Computed properties of CoNiAl6 (P-6m2)

CoNiAl6 was modelled from IrCuAl6 (P-6m2; itself made from IrAl3 by substitution) by replacing Ir by Co, then replacing Cu by Ni.

The geometry is from r2SCAN (VASP, 500 eV cutoff) under symmetry constraints. Values from the machine-learned potential MACE-MPA-0 follow a separate relaxation.

Computing times, on virtual CPUs of a shared Intel Xeon server
Method | k-points | One run
r2SCAN (VASP) | 11×11×5 | not given
r2SCAN (GPAW) | 11×11×5 | 3.2 min on 8 CPUs
SCAN (VASP) | 11×11×5 | not given
MACE-MPA-0 | n/a | under 1 s on 1 CPU
One run is the wall time to compute the 8-atom cell from scratch, at fixed geometry with those k-points, plus any analysis of its bands, orbitals and charges, which differs between methods.

The properties listed below are for a state with no moment on Co or Ni. The density of states is a broadened average over interpolated bands, and can be 20% or more from the value at the Fermi level itself.

The crystal is hexagonal (P-6m2). Its primitive cell in extended XYZ format, in Å:
8
Lattice="4.1334 0 0 -2.0667 3.5796 0 0 0 7.5072" pbc="T T T"
Al 2.067 1.193 0
Al 2.067 1.193 3.754
Al 0 0 2.421
Al 0 2.386 6.226
Al 0 2.386 1.281
Al 0 0 5.086
Ni 0 2.386 3.754
Co 0 0 0

Property | r2SCAN | MACE-MPA-0
Formation energy (eV/atom) | −0.344 | −0.356
Volume per atom (Å³) | 13.88 | 14.01
Bulk modulus (GPa) | n/a | 128
Density of states at E_F (states/eV per atom) | 0.30 | n/a

It has no band gap in r2SCAN, and the states at the Fermi level are mainly Ni d and Co d. The force field EAM disagrees on the volume per atom, giving 16.44 Å³.

At 0 K, MACE-MPA-0 finds it unstable, with imaginary vibration in a supercell of 32 atoms (down to 37i cm⁻¹).